Relaxed structures: CdHg2S3

One point defect at a time was put into CdHg2S3: Hg-on-S antisite (next to 4 Hg); Cd vacancy; S interstitial. The perfect cell has 30 atoms. Its lattice was held, and the atoms relaxed.

CdHg2S3 (I-4m2), relaxed in r2SCAN+D4:
{"group": "I-4m2", "cell": {"a": 4.172, "c": 17.602}, "sites": [["Cd", "2a", 0, 0, 0], ["Hg", "4e", 0, 0, 0.3339], ["S", "2d", 0, 0.5, 0.75], ["S", "4f", 0, 0.5, 0.0819]]}

A neutral Hg-on-S antisite (next to 4 Hg) in CdHg2S3 (I-4m2), 30-atom cell, relaxed in r2SCAN:
{"group": "I-4", "cell": {"a": 9.361, "c": 17.677}, "sites": [["Cd", "2d", 0, 0.5, 0.75], ["Cd", "8g", 0.0968, 0.2012, 0.2511], ["Hg", "2a", 0, 0, 0], ["Hg", "4f", 0, 0.5, 0.0766], ["Hg", "8g", 0.1017, 0.1934, 0.5809], ["Hg", "8g", 0.1031, 0.212, 0.8993], ["S", "4e", 0, 0, 0.3316], ["S", "8g", 0.0955, 0.6913, 0.1683], ["S", "8g", 0.1041, 0.6988, 0.504], ["S", "8g", 0.1115, 0.6962, 0.8287]]}

A neutral Hg-on-S antisite (next to 4 Hg) in CdHg2S3 (I-4m2), 30-atom cell, relaxed in PBEsol:
{"group": "I-4", "cell": {"a": 9.278, "c": 17.523}, "sites": [["Cd", "2d", 0, 0.5, 0.75], ["Cd", "8g", 0.097, 0.2008, 0.2511], ["Hg", "2a", 0, 0, 0], ["Hg", "4f", 0, 0.5, 0.0781], ["Hg", "8g", 0.1011, 0.1949, 0.5818], ["Hg", "8g", 0.105, 0.2154, 0.9009], ["S", "4e", 0, 0, 0.332], ["S", "8g", 0.096, 0.6926, 0.1684], ["S", "8g", 0.103, 0.6993, 0.5029], ["S", "8g", 0.11, 0.697, 0.8291]]}

A neutral Hg-on-S antisite (next to 4 Hg) in CdHg2S3 (I-4m2), 30-atom cell, relaxed in r2SCAN+D4:
{"group": "I-4", "cell": {"a": 9.33, "c": 17.602}, "sites": [["Cd", "2d", 0, 0.5, 0.75], ["Cd", "8g", 0.0976, 0.2121, 0.2567], ["Hg", "2a", 0, 0, 0], ["Hg", "4f", 0, 0.5, 0.0523], ["Hg", "8g", 0.0765, 0.1604, 0.8749], ["Hg", "8g", 0.1043, 0.1874, 0.5742], ["S", "4e", 0, 0, 0.3322], ["S", "8g", 0.0826, 0.6798, 0.1632], ["S", "8g", 0.1237, 0.6982, 0.5158], ["S", "8g", 0.1239, 0.693, 0.825]]}

A neutral Cd vacancy in CdHg2S3 (I-4m2), 30-atom cell, spin-polarized, relaxed in r2SCAN:
{"group": "I-4", "cell": {"a": 9.361, "c": 17.677}, "sites": [["Cd", "8g", 0.105, 0.6981, 0.4986], ["Hg", "4e", 0, 0, 0.3313], ["Hg", "8g", 0.0878, 0.7041, 0.162], ["Hg", "8g", 0.1079, 0.7083, 0.8384], ["S", "2c", 0, 0.5, 0.25], ["S", "4f", 0, 0.5, 0.5831], ["S", "8g", 0.0952, 0.1891, 0.0766], ["S", "8g", 0.0988, 0.2009, 0.417], ["S", "8g", 0.1011, 0.2022, 0.7512]]}

A neutral Cd vacancy in CdHg2S3 (I-4m2), 30-atom cell, spin-polarized, relaxed in PBEsol:
{"group": "I-4", "cell": {"a": 9.278, "c": 17.523}, "sites": [["Cd", "8g", 0.1054, 0.6976, 0.4981], ["Hg", "4e", 0, 0, 0.3319], ["Hg", "8g", 0.088, 0.7039, 0.1621], ["Hg", "8g", 0.1075, 0.7082, 0.8381], ["S", "2c", 0, 0.5, 0.25], ["S", "4f", 0, 0.5, 0.5831], ["S", "8g", 0.0945, 0.1876, 0.0762], ["S", "8g", 0.0991, 0.2011, 0.417], ["S", "8g", 0.1011, 0.2019, 0.7512]]}

A neutral Cd vacancy in CdHg2S3 (I-4m2), 30-atom cell, spin-polarized, relaxed in r2SCAN+D4:
{"group": "I-4", "cell": {"a": 9.33, "c": 17.602}, "sites": [["Cd", "8g", 0.1064, 0.6979, 0.4987], ["Hg", "4e", 0, 0, 0.3314], ["Hg", "8g", 0.0869, 0.7043, 0.1616], ["Hg", "8g", 0.1079, 0.709, 0.8386], ["S", "2c", 0, 0.5, 0.25], ["S", "4f", 0, 0.5, 0.5831], ["S", "8g", 0.094, 0.1863, 0.0755], ["S", "8g", 0.098, 0.2015, 0.417], ["S", "8g", 0.1016, 0.2024, 0.7512]]}

A neutral S interstitial in CdHg2S3 (I-4m2), 30-atom cell, relaxed in r2SCAN:
31
Lattice="-4.1862 8.3724 0 -8.3724 -4.1862 0 6.2793 -2.0931 8.8384" pbc="T T T"
Cd -4.236 0.032 0.129
Cd -4.139 8.285 0.052
Cd -8.228 -0.065 0.18
S -4.053 -2.168 1.357
S -8.329 2.136 1.42
S -8.177 -2.213 1.53
S -4.062 2.144 1.503
S -4.147 6.21 1.474
Hg -5.971 -2.76 2.812
Hg -1.968 5.858 2.816
Hg -2.027 -2.103 2.958
Hg -1.855 2.003 2.972
Hg -6.052 2.214 2.951
S -7.212 0.272 4.042
S 2.153 -0.433 4.473
S -2.017 -0.051 4.459
S -2.363 4.019 4.475
S -6.43 4.228 4.461
S -5.882 -1.075 4.837
Hg 0.117 0.148 5.835
Hg -4.028 0.105 6.046
Hg -4.458 4.403 5.976
Hg -4.315 -4.08 6.051
Hg -0.467 4.438 6.096
S 0.032 2.161 7.334
S -4.206 2.179 7.373
S 0.035 -1.988 7.451
S -4.036 -2.12 7.568
S 4.172 -2.016 7.573
Cd -2.065 2.03 8.721
Cd 2.113 2.096 8.782

A neutral S interstitial in CdHg2S3 (I-4m2), 30-atom cell, relaxed in PBEsol:
31
Lattice="-4.1492 8.2984 0 -8.2984 -4.1492 0 6.2238 -2.0746 8.7614" pbc="T T T"
Cd -4.207 0.041 0.121
Cd -4.102 8.225 0.06
Cd -8.172 -0.059 0.162
S -4.014 -2.144 1.335
S -8.261 2.108 1.414
S -8.126 -2.175 1.518
S -4.052 2.124 1.501
S -4.117 6.157 1.456
Hg -5.949 -2.675 2.767
Hg -1.987 5.879 2.817
Hg -2.023 -2.064 2.924
Hg -1.886 2.015 2.936
Hg -6.061 2.231 2.918
S -7.177 0.269 3.999
S 2.148 -0.387 4.424
S -1.985 -0.033 4.408
S -2.3 4.008 4.442
S -6.336 4.217 4.429
S -5.85 -1.078 4.809
Hg 0.117 0.086 5.802
Hg -4.35 4.289 5.931
Hg -4.224 -4.083 5.977
Hg -3.955 0.057 5.986
Hg -0.414 4.357 6.081
S -4.165 2.124 7.315
S 0.042 2.117 7.27
S 0.026 -1.995 7.377
S -4.014 -2.108 7.484
S 4.134 -1.99 7.512
Cd -2.038 2.008 8.651
Cd 2.099 2.068 8.715

A neutral S interstitial in CdHg2S3 (I-4m2), 30-atom cell, relaxed in r2SCAN+D4:
31
Lattice="-4.1724 8.3448 0 -8.3448 -4.1724 0 6.2586 -2.0862 8.8011" pbc="T T T"
Cd -4.218 0.036 0.133
Cd -4.118 8.256 0.051
Cd -8.19 -0.063 0.19
S -4.038 -2.159 1.348
S -8.293 2.137 1.417
S -8.134 -2.208 1.526
S -4.039 2.143 1.499
S -4.125 6.19 1.471
Hg -5.933 -2.778 2.806
Hg -1.947 5.809 2.799
Hg -2.014 -2.111 2.943
Hg -6.018 2.192 2.949
Hg -1.834 1.986 2.955
S -7.194 0.255 4.012
S -2.02 -0.06 4.437
S -6.427 4.204 4.443
S 2.141 -0.453 4.46
S -2.371 3.992 4.46
S -5.872 -1.087 4.827
Hg 0.109 0.167 5.8
Hg -4.323 -4.049 6.038
Hg -4.028 0.115 6.014
Hg -4.467 4.417 5.951
Hg -0.48 4.444 6.061
S -4.193 2.186 7.332
S 0.032 2.167 7.299
S 0.04 -1.964 7.421
S -4.015 -2.101 7.544
S 4.164 -2.004 7.544
Cd -2.061 2.025 8.674
Cd 2.104 2.093 8.741
